Relaxed structures: MgHg2Zn3Te6

In MgHg2Zn3Te6, every Hg atom was replaced by Be, Cd or Pb. Each began in the structure of MgHg2Zn3Te6, and the atoms and the lattice relaxed within its symmetry.

MgBe2Zn3Te6 (P3m1), relaxed in PBEsol (VASP):
{"group": "P3m1", "cell": {"a": 4.199, "c": 21.052}, "sites": [["Be", "1a", 0, 0, 0.8369], ["Be", "1c", "2/3", "1/3", 0.3268], ["Mg", "1a", 0, 0, 0.4995], ["Te", "1a", 0, 0, 0.2922], ["Te", "1a", 0, 0, 0.6316], ["Te", "1a", 0, 0, 0.9528], ["Te", "1c", "2/3", "1/3", 0.1223], ["Te", "1c", "2/3", "1/3", 0.4424], ["Te", "1c", "2/3", "1/3", 0.8021], ["Zn", "1a", 0, 0, 0.1675], ["Zn", "1c", "2/3", "1/3", 0.6776], ["Zn", "1c", "2/3", "1/3", 0.9982]]}

MgBe2Zn3Te6 (P3m1), relaxed in r2SCAN (VASP):
{"group": "P3m1", "cell": {"a": 4.234, "c": 21.169}, "sites": [["Be", "1a", 0, 0, 0.8369], ["Be", "1c", "2/3", "1/3", 0.328], ["Mg", "1a", 0, 0, 0.4992], ["Te", "1a", 0, 0, 0.2924], ["Te", "1a", 0, 0, 0.6308], ["Te", "1a", 0, 0, 0.953], ["Te", "1c", "2/3", "1/3", 0.1225], ["Te", "1c", "2/3", "1/3", 0.4439], ["Te", "1c", "2/3", "1/3", 0.8013], ["Zn", "1a", 0, 0, 0.1675], ["Zn", "1c", "2/3", "1/3", 0.6766], ["Zn", "1c", "2/3", "1/3", 0.9981]]}

MgCd2Zn3Te6 (P3m1), relaxed in HSE06 (VASP):
{"group": "P3m1", "cell": {"a": 4.465, "c": 22.122}, "sites": [["Cd", "1a", 0, 0, 0.8371], ["Cd", "1c", "2/3", "1/3", 0.3307], ["Mg", "1a", 0, 0, 0.5032], ["Te", "1a", 0, 0, 0.2818], ["Te", "1a", 0, 0, 0.6299], ["Te", "1a", 0, 0, 0.9652], ["Te", "1c", "2/3", "1/3", 0.1238], ["Te", "1c", "2/3", "1/3", 0.4585], ["Te", "1c", "2/3", "1/3", 0.7881], ["Zn", "1a", 0, 0, 0.1613], ["Zn", "1c", "2/3", "1/3", 0.0029], ["Zn", "1c", "2/3", "1/3", 0.6677]]}

MgCd2Zn3Te6 (P3m1), relaxed in PBEsol (VASP):
{"group": "P3m1", "cell": {"a": 4.415, "c": 21.95}, "sites": [["Cd", "1a", 0, 0, 0.838], ["Cd", "1c", "2/3", "1/3", 0.33], ["Mg", "1a", 0, 0, 0.5037], ["Te", "1a", 0, 0, 0.2805], ["Te", "1a", 0, 0, 0.6311], ["Te", "1a", 0, 0, 0.9656], ["Te", "1c", "2/3", "1/3", 0.1234], ["Te", "1c", "2/3", "1/3", 0.4572], ["Te", "1c", "2/3", "1/3", 0.7885], ["Zn", "1a", 0, 0, 0.1605], ["Zn", "1c", "2/3", "1/3", 0.0029], ["Zn", "1c", "2/3", "1/3", 0.6686]]}

MgCd2Zn3Te6 (P3m1), relaxed in r2SCAN (VASP):
{"group": "P3m1", "cell": {"a": 4.45, "c": 22.115}, "sites": [["Cd", "1a", 0, 0, 0.8377], ["Cd", "1c", "2/3", "1/3", 0.3305], ["Mg", "1a", 0, 0, 0.5034], ["Te", "1a", 0, 0, 0.2807], ["Te", "1a", 0, 0, 0.6303], ["Te", "1a", 0, 0, 0.9656], ["Te", "1c", "2/3", "1/3", 0.1235], ["Te", "1c", "2/3", "1/3", 0.4581], ["Te", "1c", "2/3", "1/3", 0.788], ["Zn", "1a", 0, 0, 0.1608], ["Zn", "1c", "2/3", "1/3", 0.0031], ["Zn", "1c", "2/3", "1/3", 0.6683]]}

MgPb2Zn3Te6 (P3m1), unstable to distortion according to a learned potential, relaxed in PBEsol (VASP):
{"group": "P3m1", "cell": {"a": 4.38, "c": 24.402}, "sites": [["Mg", "1a", 0, 0, 0.5124], ["Pb", "1a", 0, 0, 0.8394], ["Pb", "1c", "2/3", "1/3", 0.3325], ["Te", "1a", 0, 0, 0.2644], ["Te", "1a", 0, 0, 0.6299], ["Te", "1a", 0, 0, 0.979], ["Te", "1c", "2/3", "1/3", 0.123], ["Te", "1c", "2/3", "1/3", 0.4703], ["Te", "1c", "2/3", "1/3", 0.7714], ["Zn", "1a", 0, 0, 0.1541], ["Zn", "1c", "2/3", "1/3", 0.0125], ["Zn", "1c", "2/3", "1/3", 0.6612]]}

MgPb2Zn3Te6 (P3m1), unstable to distortion according to a learned potential, relaxed in r2SCAN (VASP):
{"group": "P3m1", "cell": {"a": 4.416, "c": 24.64}, "sites": [["Mg", "1a", 0, 0, 0.5121], ["Pb", "1a", 0, 0, 0.8383], ["Pb", "1c", "2/3", "1/3", 0.3327], ["Te", "1a", 0, 0, 0.265], ["Te", "1a", 0, 0, 0.629], ["Te", "1a", 0, 0, 0.9797], ["Te", "1c", "2/3", "1/3", 0.1237], ["Te", "1c", "2/3", "1/3", 0.4722], ["Te", "1c", "2/3", "1/3", 0.7706], ["Zn", "1a", 0, 0, 0.1543], ["Zn", "1c", "2/3", "1/3", 0.013], ["Zn", "1c", "2/3", "1/3", 0.6597]]}

MgPb2Zn3Te6 (P3m1), held on the lattice of MgHg2Zn3Te6, relaxed in HSE06 (VASP):
{"group": "P3m1", "cell": {"a": 4.471, "c": 22.086}, "sites": [["Mg", "1a", 0, 0, 0.5086], ["Pb", "1a", 0, 0, 0.8392], ["Pb", "1c", "2/3", "1/3", 0.3349], ["Te", "1a", 0, 0, 0.2682], ["Te", "1a", 0, 0, 0.6308], ["Te", "1a", 0, 0, 0.9812], ["Te", "1c", "2/3", "1/3", 0.126], ["Te", "1c", "2/3", "1/3", 0.4762], ["Te", "1c", "2/3", "1/3", 0.7726], ["Zn", "1a", 0, 0, 0.15], ["Zn", "1c", "2/3", "1/3", 0.008], ["Zn", "1c", "2/3", "1/3", 0.6543]]}

MgPb2Zn3Te6 (P3m1), held on the lattice of MgHg2Zn3Te6, relaxed in PBEsol (VASP):
{"group": "P3m1", "cell": {"a": 4.426, "c": 21.934}, "sites": [["Mg", "1a", 0, 0, 0.5093], ["Pb", "1a", 0, 0, 0.8406], ["Pb", "1c", "2/3", "1/3", 0.3345], ["Te", "1a", 0, 0, 0.2667], ["Te", "1a", 0, 0, 0.6322], ["Te", "1a", 0, 0, 0.9821], ["Te", "1c", "2/3", "1/3", 0.1252], ["Te", "1c", "2/3", "1/3", 0.4752], ["Te", "1c", "2/3", "1/3", 0.7729], ["Zn", "1a", 0, 0, 0.1489], ["Zn", "1c", "2/3", "1/3", 0.0073], ["Zn", "1c", "2/3", "1/3", 0.6551]]}

MgPb2Zn3Te6 (P3m1), held on the lattice of MgHg2Zn3Te6, relaxed in r2SCAN (VASP):
{"group": "P3m1", "cell": {"a": 4.459, "c": 22.099}, "sites": [["Mg", "1a", 0, 0, 0.5087], ["Pb", "1a", 0, 0, 0.8398], ["Pb", "1c", "2/3", "1/3", 0.3349], ["Te", "1a", 0, 0, 0.2674], ["Te", "1a", 0, 0, 0.6309], ["Te", "1a", 0, 0, 0.9815], ["Te", "1c", "2/3", "1/3", 0.1256], ["Te", "1c", "2/3", "1/3", 0.4759], ["Te", "1c", "2/3", "1/3", 0.7725], ["Zn", "1a", 0, 0, 0.1499], ["Zn", "1c", "2/3", "1/3", 0.008], ["Zn", "1c", "2/3", "1/3", 0.6549]]}
